Relaxed structures: SrFeCO2

In SrFeCO2, every Sr atom was replaced by Ca, Ba or Pb. Each began in the structure of SrFeCO2, and the atoms and the lattice relaxed within its symmetry.

SrFeCO2 (P4/mmm), spin-polarized, relaxed in PBE (GPAW):
{"group": "P4/mmm", "cell": {"a": 4.055, "c": 3.661}, "sites": [["C", "1c", 0.5, 0.5, 0], ["Fe", "1d", 0.5, 0.5, 0.5], ["O", "2e", 0, 0.5, 0.5], ["Sr", "1a", 0, 0, 0]]}

CaFeCO2 (P4/mmm), held on the lattice of SrFeCO2, spin-polarized, relaxed in PBE (GPAW):
{"group": "P4/mmm", "cell": {"a": 4.055, "c": 3.661}, "sites": [["C", "1c", 0.5, 0.5, 0], ["Ca", "1a", 0, 0, 0], ["Fe", "1d", 0.5, 0.5, 0.5], ["O", "2e", 0, 0.5, 0.5]]}
